Relaxed structures: BaRu2AsP

In BaRu2AsP, one As atom in 5 was replaced by Ge or Pb. All runs used one cell of 25 atoms, in which the atoms and the lattice relaxed.

BaRu2AsP (I4mm), relaxed in r2SCAN+rVV10:
{"group": "I4mm", "cell": {"a": 4.079, "c": 12.245}, "sites": [["As", "2a", 0, 0, 0.6508], ["Ba", "2a", 0, 0, 0.9999], ["P", "2a", 0, 0, 0.3443], ["Ru", "4b", 0, 0.5, 0.2569]]}

Ge substituting for As in BaRu2AsP (I4mm), 1 in 5, relaxed in r2SCAN:
{"group": "I4", "cell": {"a": 9.169, "c": 12.293}, "sites": [["As", "8c", 0.1002, 0.299, 0.3521], ["Ba", "2a", 0, 0, 0.1994], ["Ba", "8c", 0.1007, 0.3011, 0.6993], ["Ge", "2a", 0, 0, 0.8514], ["P", "2a", 0, 0, 0.5453], ["P", "8c", 0.0994, 0.2996, 0.0423], ["Ru", "4b", 0, 0.5, 0.456], ["Ru", "8c", 0.0991, 0.8003, 0.4579], ["Ru", "8c", 0.1009, 0.799, 0.9573]]}

Ge substituting for As in BaRu2AsP (I4mm), 1 in 5, relaxed in PBEsol:
{"group": "I4", "cell": {"a": 9.13, "c": 11.943}, "sites": [["As", "8c", 0.1001, 0.2988, 0.3492], ["Ba", "2a", 0, 0, 0.1993], ["Ba", "8c", 0.1009, 0.3015, 0.6994], ["Ge", "2a", 0, 0, 0.8476], ["P", "2a", 0, 0, 0.549], ["P", "8c", 0.0994, 0.2995, 0.0449], ["Ru", "4b", 0, 0.5, 0.4561], ["Ru", "8c", 0.099, 0.8004, 0.4584], ["Ru", "8c", 0.1008, 0.799, 0.9571]]}

Ge substituting for As in BaRu2AsP (I4mm), 1 in 5, relaxed in r2SCAN+rVV10:
{"group": "I4", "cell": {"a": 9.148, "c": 12.164}, "sites": [["As", "8c", 0.1003, 0.299, 0.351], ["Ba", "2a", 0, 0, 0.1995], ["Ba", "8c", 0.1007, 0.3012, 0.6995], ["Ge", "2a", 0, 0, 0.8503], ["P", "2a", 0, 0, 0.5464], ["P", "8c", 0.0994, 0.2996, 0.0434], ["Ru", "4b", 0, 0.5, 0.4559], ["Ru", "8c", 0.099, 0.8003, 0.4579], ["Ru", "8c", 0.1009, 0.799, 0.9572]]}

Ge substituting for As in BaRu2AsP (I4mm), 1 in 5, relaxed in HSE06:
{"group": "I4", "cell": {"a": 9.186, "c": 12.054}, "sites": [["As", "8c", 0.0999, 0.2985, 0.3534], ["Ba", "2a", 0, 0, 0.1997], ["Ba", "8c", 0.1012, 0.3017, 0.6999], ["Ge", "2a", 0, 0, 0.8531], ["P", "2a", 0, 0, 0.5449], ["P", "8c", 0.0993, 0.2994, 0.0401], ["Ru", "4b", 0, 0.5, 0.4558], ["Ru", "8c", 0.099, 0.8005, 0.4584], ["Ru", "8c", 0.101, 0.7986, 0.9569]]}

Ge substituting for As in BaRu2AsP (I4mm), 1 in 5, relaxed in HSE12s:
{"group": "I4", "cell": {"a": 9.177, "c": 12.016}, "sites": [["As", "8c", 0.0999, 0.2985, 0.3543], ["Ba", "2a", 0, 0, 0.1999], ["Ba", "8c", 0.1012, 0.3019, 0.7], ["Ge", "2a", 0, 0, 0.8542], ["P", "2a", 0, 0, 0.5437], ["P", "8c", 0.0993, 0.2994, 0.0389], ["Ru", "4b", 0, 0.5, 0.4558], ["Ru", "8c", 0.099, 0.8004, 0.4584], ["Ru", "8c", 0.1011, 0.7985, 0.9569]]}

Pb substituting for As in BaRu2AsP (I4mm), 1 in 5, relaxed in r2SCAN:
{"group": "I4", "cell": {"a": 9.209, "c": 12.43}, "sites": [["As", "8c", 0.1014, 0.2994, 0.3545], ["Ba", "2a", 0, 0, 0.2014], ["Ba", "8c", 0.1047, 0.3112, 0.6963], ["P", "2a", 0, 0, 0.5422], ["P", "8c", 0.0999, 0.3004, 0.043], ["Pb", "2a", 0, 0, 0.8292], ["Ru", "4b", 0, 0.5, 0.4567], ["Ru", "8c", 0.0984, 0.8002, 0.4584], ["Ru", "8c", 0.1026, 0.7959, 0.9622]]}

Pb substituting for As in BaRu2AsP (I4mm), 1 in 5, relaxed in PBEsol:
{"group": "I4", "cell": {"a": 9.169, "c": 12.068}, "sites": [["As", "8c", 0.1013, 0.2988, 0.3518], ["Ba", "2a", 0, 0, 0.2012], ["Ba", "8c", 0.1051, 0.3124, 0.6967], ["P", "2a", 0, 0, 0.5464], ["P", "8c", 0.0997, 0.3001, 0.0453], ["Pb", "2a", 0, 0, 0.8241], ["Ru", "4b", 0, 0.5, 0.4566], ["Ru", "8c", 0.0983, 0.8003, 0.4593], ["Ru", "8c", 0.1023, 0.7964, 0.9615]]}

Pb substituting for As in BaRu2AsP (I4mm), 1 in 5, relaxed in r2SCAN+rVV10:
{"group": "I4", "cell": {"a": 9.187, "c": 12.287}, "sites": [["As", "8c", 0.1014, 0.2991, 0.3534], ["Ba", "2a", 0, 0, 0.2015], ["Ba", "8c", 0.1046, 0.3116, 0.6968], ["P", "2a", 0, 0, 0.5438], ["P", "8c", 0.0998, 0.3003, 0.0439], ["Pb", "2a", 0, 0, 0.8275], ["Ru", "4b", 0, 0.5, 0.4565], ["Ru", "8c", 0.0983, 0.8003, 0.4586], ["Ru", "8c", 0.1025, 0.7961, 0.9618]]}

Pb substituting for As in BaRu2AsP (I4mm), 1 in 5, relaxed in HSE06:
{"group": "I4", "cell": {"a": 9.227, "c": 12.168}, "sites": [["As", "8c", 0.1011, 0.299, 0.3559], ["Ba", "2a", 0, 0, 0.202], ["Ba", "8c", 0.105, 0.3115, 0.6971], ["P", "2a", 0, 0, 0.5415], ["P", "8c", 0.0996, 0.3, 0.0408], ["Pb", "2a", 0, 0, 0.8293], ["Ru", "4b", 0, 0.5, 0.4566], ["Ru", "8c", 0.0983, 0.8004, 0.4589], ["Ru", "8c", 0.1028, 0.7956, 0.9618]]}

Pb substituting for As in BaRu2AsP (I4mm), 1 in 5, relaxed in HSE12s:
{"group": "I4", "cell": {"a": 9.219, "c": 12.125}, "sites": [["As", "8c", 0.1011, 0.299, 0.3569], ["Ba", "2a", 0, 0, 0.2024], ["Ba", "8c", 0.1051, 0.3117, 0.6973], ["P", "2a", 0, 0, 0.5405], ["P", "8c", 0.0996, 0.2999, 0.0395], ["Pb", "2a", 0, 0, 0.8298], ["Ru", "4b", 0, 0.5, 0.4566], ["Ru", "8c", 0.0983, 0.8004, 0.459], ["Ru", "8c", 0.1028, 0.7955, 0.9618]]}
